Relaxed structures: SeI2

In SeI2, every Se atom was replaced by S or Te. Each began in the structure of SeI2, and the atoms and the lattice relaxed within its symmetry.

SeI2 (P42/mnm), unstable to distortion according to a learned potential, relaxed in r2SCAN+D3(BJ) (VASP):
{"group": "P4_2/mnm", "cell": {"a": 8.046, "c": 3.889}, "sites": [["I", "4f", 0.1774, 0.8226, 0.5], ["Se", "2a", 0, 0, 0]]}

SeI2 (P42/mnm), unstable to distortion according to a learned potential, relaxed in rev-vdW-DF2 (VASP):
{"group": "P4_2/mnm", "cell": {"a": 7.918, "c": 3.896}, "sites": [["I", "4f", 0.1833, 0.8167, 0.5], ["Se", "2a", 0, 0, 0]]}

SeI2 (P42/mnm), unstable to distortion according to a learned potential, relaxed in LDA (CP2K):
{"group": "P4_2/mnm", "cell": {"a": 7.737, "c": 3.851}, "sites": [["I", "4f", 0.1868, 0.8132, 0.5], ["Se", "2a", 0, 0, 0]]}

SI2 (P42/mnm), unstable to distortion according to a learned potential, relaxed in r2SCAN+D3(BJ) (VASP):
{"group": "P4_2/mnm", "cell": {"a": 7.79, "c": 3.761}, "sites": [["I", "4f", 0.1748, 0.8252, 0.5], ["S", "2a", 0, 0, 0]]}

SI2 (P42/mnm), unstable to distortion according to a learned potential, relaxed in rev-vdW-DF2 (VASP):
{"group": "P4_2/mnm", "cell": {"a": 7.671, "c": 3.768}, "sites": [["I", "4f", 0.1802, 0.8198, 0.5], ["S", "2a", 0, 0, 0]]}

SI2 (P42/mnm), unstable to distortion according to a learned potential, relaxed in LDA (CP2K):
{"group": "P4_2/mnm", "cell": {"a": 7.492, "c": 3.731}, "sites": [["I", "4f", 0.1845, 0.8155, 0.5], ["S", "2a", 0, 0, 0]]}

TeI2 (P42/mnm), unstable to distortion according to a learned potential, relaxed in r2SCAN+D3(BJ) (VASP):
{"group": "P4_2/mnm", "cell": {"a": 8.488, "c": 4.094}, "sites": [["I", "4f", 0.1811, 0.8189, 0.5], ["Te", "2a", 0, 0, 0]]}

TeI2 (P42/mnm), unstable to distortion according to a learned potential, relaxed in rev-vdW-DF2 (VASP):
{"group": "P4_2/mnm", "cell": {"a": 8.321, "c": 4.088}, "sites": [["I", "4f", 0.1883, 0.8117, 0.5], ["Te", "2a", 0, 0, 0]]}

TeI2 (P42/mnm), unstable to distortion according to a learned potential, relaxed in LDA (CP2K):
{"group": "P4_2/mnm", "cell": {"a": 8.149, "c": 4.054}, "sites": [["I", "4f", 0.1921, 0.8079, 0.5], ["Te", "2a", 0, 0, 0]]}

SI2 (P42/mnm), held on the lattice of SeI2, relaxed in r2SCAN+D3(BJ) (VASP):
{"group": "P4_2/mnm", "cell": {"a": 8.045, "c": 3.889}, "sites": [["I", "4f", 0.1665, 0.8335, 0.5], ["S", "2a", 0, 0, 0]]}

SI2 (P42/mnm), held on the lattice of SeI2, relaxed in rev-vdW-DF2 (VASP):
{"group": "P4_2/mnm", "cell": {"a": 7.918, "c": 3.896}, "sites": [["I", "4f", 0.1715, 0.8285, 0.5], ["S", "2a", 0, 0, 0]]}

SI2 (P42/mnm), held on the lattice of SeI2, relaxed in LDA (CP2K):
{"group": "P4_2/mnm", "cell": {"a": 7.739, "c": 3.851}, "sites": [["I", "4f", 0.1754, 0.8246, 0.5], ["S", "2a", 0, 0, 0]]}
